Crystal record: Cu4PdNiSn2 (Pmm2)

The starting structure is that of Cu3Sn (Pmmn), with 1/6 of the Cu replaced by Ni and 1/6 of the Cu replaced by Pd in one ordered arrangement.

Structure relaxed by PBEsol in the program VASP. Relaxed separately: the machine-learned potential MACE-MPA-0.

Computing times, on virtual CPUs of a shared server
Method | k-points | One run
PBEsol (VASP) | 8×7×8 | 2.3 min on 2 CPUs
r2SCAN (VASP) | 8×7×8 | 2.5 min on 8 CPUs
MACE-MPA-0 | n/a | under 1 s on 1 CPU
One run is the wall time to compute the 8-atom cell from scratch, at fixed geometry with those k-points, plus any analysis of its bands, orbitals and charges, which differs between methods.

The density of states is a broadened average over interpolated bands, and can be 20% or more from the value at the Fermi level itself. The properties listed below are for a state with no moment on Ni.

{"space_group": "Pmm2 (No. 25)", "abc_angstrom": [4.314, 5.395, 4.778], "angles": [90, 90, 90], "sites": [["Ni", "1c", 0.5, 0, 0.3365], ["Cu", "2g", 0, 0.2408, 0.1519], ["Cu", "2h", 0.5, 0.2375, 0.8543], ["Pd", "1b", 0, 0.5, 0.6743], ["Sn", "1d", 0.5, 0.5, 0.3299], ["Sn", "1a", 0, 0, 0.6467]]}

Method | Formation energy (eV/atom) | Volume per atom (Å³) | Bulk modulus (GPa) | Density of states at E_F (states/eV per atom)
PBEsol | −0.154 | 13.90 | n/a | 0.39
MACE-MPA-0 | −0.125 | 14.45 | 123 | n/a

It has no band gap in PBEsol.

At 0 K, MACE-MPA-0 finds no imaginary vibration in a supercell of 64 atoms.